Relaxed structures: NaLi2Sb

In NaLi2Sb, every Sb atom was replaced by P or As. Each began in the structure of NaLi2Sb, and the atoms and the lattice relaxed within its symmetry.

NaLi2Sb (Fm-3m), relaxed in mBEEF (VASP):
{"group": "Fm-3m", "cell": {"a": 6.703}, "sites": [["Li", "8c", 0.25, 0.25, 0.25], ["Na", "4a", 0, 0, 0], ["Sb", "4b", 0, 0, 0.5]]}

NaLi2Sb (Fm-3m), relaxed in MS2 (GPAW):
{"group": "Fm-3m", "cell": {"a": 6.772}, "sites": [["Li", "8c", 0.25, 0.25, 0.25], ["Na", "4a", 0, 0, 0], ["Sb", "4b", 0, 0, 0.5]]}

NaLi2Sb (Fm-3m), relaxed in vdW-DF-cx (SIESTA):
{"group": "Fm-3m", "cell": {"a": 6.867}, "sites": [["Li", "8c", 0.25, 0.25, 0.25], ["Na", "4a", 0, 0, 0], ["Sb", "4b", 0, 0, 0.5]]}

NaLi2P (Fm-3m), relaxed in mBEEF (VASP):
{"group": "Fm-3m", "cell": {"a": 6.156}, "sites": [["Li", "8c", 0.25, 0.25, 0.25], ["Na", "4a", 0, 0, 0], ["P", "4b", 0, 0, 0.5]]}

NaLi2P (Fm-3m), relaxed in MS2 (GPAW):
{"group": "Fm-3m", "cell": {"a": 6.194}, "sites": [["Li", "8c", 0.25, 0.25, 0.25], ["Na", "4a", 0, 0, 0], ["P", "4b", 0, 0, 0.5]]}

NaLi2P (Fm-3m), relaxed in vdW-DF-cx (SIESTA):
{"group": "Fm-3m", "cell": {"a": 6.307}, "sites": [["Li", "8c", 0.25, 0.25, 0.25], ["Na", "4a", 0, 0, 0], ["P", "4b", 0, 0, 0.5]]}

NaLi2As (Fm-3m), relaxed in r2SCAN (VASP):
{"group": "Fm-3m", "cell": {"a": 6.377}, "sites": [["As", "4b", 0, 0, 0.5], ["Li", "8c", 0.25, 0.25, 0.25], ["Na", "4a", 0, 0, 0]]}

NaLi2As (Fm-3m), relaxed in mBEEF (VASP):
{"group": "Fm-3m", "cell": {"a": 6.343}, "sites": [["As", "4b", 0, 0, 0.5], ["Li", "8c", 0.25, 0.25, 0.25], ["Na", "4a", 0, 0, 0]]}

NaLi2As (Fm-3m), relaxed in MS2 (GPAW):
{"group": "Fm-3m", "cell": {"a": 6.373}, "sites": [["As", "4b", 0, 0, 0.5], ["Li", "8c", 0.25, 0.25, 0.25], ["Na", "4a", 0, 0, 0]]}

NaLi2As (Fm-3m), relaxed in vdW-DF-cx (SIESTA):
{"group": "Fm-3m", "cell": {"a": 6.479}, "sites": [["As", "4b", 0, 0, 0.5], ["Li", "8c", 0.25, 0.25, 0.25], ["Na", "4a", 0, 0, 0]]}

NaLi2As (Fm-3m), held on the lattice of NaLi2Sb, relaxed in r2SCAN (VASP):
{"group": "Fm-3m", "cell": {"a": 6.802}, "sites": [["As", "4b", 0, 0, 0.5], ["Li", "8c", 0.25, 0.25, 0.25], ["Na", "4a", 0, 0, 0]]}

NaLi2As (Fm-3m), held on the lattice of NaLi2Sb, relaxed in PBEsol (Quantum ESPRESSO):
{"group": "Fm-3m", "cell": {"a": 6.769}, "sites": [["As", "4b", 0, 0, 0.5], ["Li", "8c", 0.25, 0.25, 0.25], ["Na", "4a", 0, 0, 0]]}

NaLi2As (Fm-3m), held on the lattice of NaLi2Sb, relaxed in mBEEF (VASP):
{"group": "Fm-3m", "cell": {"a": 6.705}, "sites": [["As", "4b", 0, 0, 0.5], ["Li", "8c", 0.25, 0.25, 0.25], ["Na", "4a", 0, 0, 0]]}

NaLi2As (Fm-3m), held on the lattice of NaLi2Sb, relaxed in MS2 (GPAW):
{"group": "Fm-3m", "cell": {"a": 6.772}, "sites": [["As", "4b", 0, 0, 0.5], ["Li", "8c", 0.25, 0.25, 0.25], ["Na", "4a", 0, 0, 0]]}

NaLi2As (Fm-3m), held on the lattice of NaLi2Sb, relaxed in vdW-DF-cx (SIESTA):
{"group": "Fm-3m", "cell": {"a": 6.867}, "sites": [["As", "4b", 0, 0, 0.5], ["Li", "8c", 0.25, 0.25, 0.25], ["Na", "4a", 0, 0, 0]]}
